Crystal record: CrZrCN (R3m)

The starting structure is that of ZrN (Fm-3m), with 1/2 of the N replaced by C and 1/2 of the Zr replaced by Cr in one ordered arrangement.

We optimised the atoms and lattice with plane-wave PBEsol in VASP, keeping the symmetry. For comparison we relaxed it with the machine-learned potential SevenNet-0 and r2SCAN+rVV10 (VASP).

Computing times, on virtual CPUs of a shared server
Method | k-points | One run
PBEsol (VASP) | 13×13×13 | 2.5 min on 8 CPUs
r2SCAN+rVV10 (VASP) | 13×13×13 | 2.6 min on 16 CPUs
SevenNet-0 | n/a | under 1 s on 1 CPU
One run is the wall time to compute the 4-atom cell from scratch, at fixed geometry with those k-points, plus any analysis of its bands, orbitals and charges, which differs between methods.

The density of states is a broadened average over interpolated bands, and can be 20% or more from the value at the Fermi level itself. The formation energy's elemental references include diamond-cubic C. The Fermi velocity is from interpolated bands, which at times puts it 10 to 20% too low. Bulk CrZrCN was computed with parallel spins. At its relaxed geometry under PBEsol, one antiparallel start ends about 40 meV per magnetic atom lower, so the moment, gap and stability given are not the ground state's.

Formation energy (eV/atom): PBEsol gives −0.780, SevenNet-0 gives −0.684, r2SCAN+rVV10 gives −0.970
Spin moment per atom (μB): PBEsol gives 0.54, r2SCAN+rVV10 gives 0.68
Volume per atom (Å³): PBEsol gives 10.40, SevenNet-0 gives 10.67, r2SCAN+rVV10 gives 10.87
Density of states at E_F (states/eV per atom): PBEsol gives 0.58, r2SCAN+rVV10 gives 0.25
Mean Fermi velocity (10⁵ m/s): PBEsol gives 3.0, r2SCAN+rVV10 gives 4.1

It has no band gap in PBEsol, and the states at the Fermi level are mainly Cr d.

At 0 K, SevenNet-0 finds it unstable against strain.

The crystal is trigonal (R3m). Its primitive cell in POSCAR format:
CrZrCN
1.0
3.1423 0 0
1.5712 2.7213 0
0 -1.8142 4.8661
C N Cr Zr
1 1 1 1
Direct
0.9895 0.021 0.0315
0.5059 0.9881 0.4822
0.2536 0.4929 0.2393
0.751 0.498 0.747